Relaxed structures: NbMnGe4

The outermost plane of Ge on both faces of a (100) film of NbMnGe4 was replaced by Si, Sn or Pb. The film has 12 atoms in its cell. They relaxed, at the in-plane lattice that an earlier step gave it.

A (100) film of NbMnGe4, about 8 Å thick ({001} on the underlying tetragonal axes), spin-polarized, relaxed in PBE:
12
Lattice="3.383 0 0 0 6.5525 0 0 0 19.9562" pbc="T T F"
Ge 0 0.32 6.572
Ge 0 2.99 6.6
Nb 1.691 4.906 7.769
Mn 1.691 1.669 8.131
Ge 0 0.034 9.198
Ge 0 3.269 9.265
Ge 1.691 4.954 10.691
Ge 1.691 1.636 10.758
Mn 0 0.002 11.825
Nb 0 3.317 12.187
Ge 1.691 1.351 13.384
Ge 1.691 5.233 13.356

A (100) film of NbMnGe4, about 8 Å thick ({001} on the underlying tetragonal axes), with Si for the outermost Ge, spin-polarized, relaxed in PBE:
12
Lattice="3.383 0 0 0 6.5525 0 0 0 19.8114" pbc="T T F"
Si 0 0.411 6.701
Si 0 2.908 6.698
Nb 1.691 4.91 7.652
Mn 1.691 1.672 8.061
Ge 0 0.023 9.171
Ge 0 3.284 9.208
Ge 1.691 1.647 10.641
Ge 1.691 4.939 10.604
Mn 0 6.552 11.751
Nb 0 3.313 12.16
Si 1.691 1.259 13.111
Si 1.691 5.316 13.114

A (100) film of NbMnGe4, about 8 Å thick ({001} on the underlying tetragonal axes), with Sn for the outermost Ge, spin-polarized, relaxed in PBE:
12
Lattice="3.383 0 0 0 6.5525 0 0 0 19.8114" pbc="T T F"
Sn 0 0.151 5.966
Sn 0 3.047 6.14
Nb 1.691 4.901 7.75
Mn 1.691 1.647 8.14
Ge 0 0.037 9.034
Ge 0 3.253 9.174
Ge 1.691 4.97 10.638
Ge 1.691 1.634 10.778
Mn 0 0.023 11.672
Nb 0 3.322 12.062
Sn 1.691 5.177 13.671
Sn 1.691 1.52 13.846

A (100) film of NbMnGe4, about 8 Å thick ({001} on the underlying tetragonal axes), with Pb for the outermost Ge, spin-polarized, relaxed in PBE:
12
Lattice="3.383 0 0 0 6.5525 0 0 0 19.8114" pbc="T T F"
Pb 0 0.019 5.714
Pb 0 3.147 5.923
Nb 1.691 4.919 7.849
Mn 1.691 1.658 8.076
Ge 0 0.08 9.012
Ge 0 3.248 9.151
Ge 1.691 4.975 10.66
Ge 1.691 1.59 10.799
Mn 0 0.013 11.736
Nb 0 3.304 11.962
Pb 1.691 5.076 13.889
Pb 1.691 1.651 14.098
